Computed properties of Sn4AsI2Br3 (C2/m)

This crystal was derived from Pb4AsI5 (C2/m) by replacing Pb by Sn, then replacing 60% of the I by Br in an ordered pattern.

Structure relaxed by HSE06 in our DFT code. Also run on that structure: G0W0@HSE06 (VASP). Relaxed separately: r2SCAN (our DFT code).

Computing times, on virtual CPUs of a shared Intel Xeon server
Method | k-points | One run
HSE06 (our DFT code) | 4×2×4 | 3.6 min on 2 CPUs
r2SCAN (our DFT code) | 6×3×6 | 3.8 min on 2 CPUs
mBEEF (VASP) | 6×3×6 | not given
r2SCAN+SOC (our DFT code) | 6×3×6 | 4 min on 4 CPUs
DSH (VASP) | 3×2×3 | not given
G0W0@HSE06 (VASP) | 2×1×2 | not given
evGW0@PBEsol (VASP) | 2×1×2 | not given
One run is the wall time to compute the 10-atom cell from scratch, at fixed geometry with those k-points, plus any analysis of its bands, orbitals and charges, which differs between methods. One run of DSH (VASP) leaves out the run for its permittivity. Semilocal runs correct the energies, forces and stresses of HSE06 (our DFT code) for a coarse k-mesh, and a single run's time leaves them out.

The G0W0@HSE06 gap is rough, as its basis and k-mesh aren't fully converged. Spin-orbit coupling is left out of the properties listed below, though the crystal holds I. The formation energy's elemental references include the Br2 molecule and the I2 molecule. The HSE06 k-mesh is coarse, which can put its gap about 0.05 eV off.

Property | HSE06 | G0W0@HSE06 | r2SCAN
Band gap (eV) | 0.80 | 1.03 | 0.58
Formation energy (eV/atom) | −0.528 | n/a | −0.591
Volume per atom (Å³) | 35.71 | n/a | 35.14
Harmonic-mean electron mass (m_e) | n/a | n/a | 0.180

The self-consistent evGW0@PBEsol in the program VASP gives a band gap of 0.85 eV. PBEsol in our DFT code disagrees on the band gap, giving 0.20 eV. Local-orbital LDA in the program SIESTA disagrees on the volume per atom, giving 32.29 Å³.

At 0 K, HSE06 finds it unstable, with imaginary vibration at the zone centre (down to 52i cm⁻¹), though PBEsol in our DFT code finds no imaginary vibration at the zone centre. Its HSE06 energy of mixing from Sn4AsI5 and Sn4AsBr5 in the C2/m structure is +4 meV/atom.

data_Sn4AsI2Br3
_symmetry_space_group_name_H-M 'C2/m'
_symmetry_Int_Tables_number 12
_cell_length_a 19.349
_cell_length_b 4.371
_cell_length_c 8.66
_cell_angle_alpha 90
_cell_angle_beta 102.82
_cell_angle_gamma 90
loop_
_atom_site_label
_atom_site_fract_x
_atom_site_fract_y
_atom_site_fract_z
As1 0 0 0
Br1 0 0 0.5
Br2 0.3373 0 0.1564
I1 0.3371 0 0.6556
Sn1 0.1522 0 0.0781
Sn2 0.4977 0 0.2357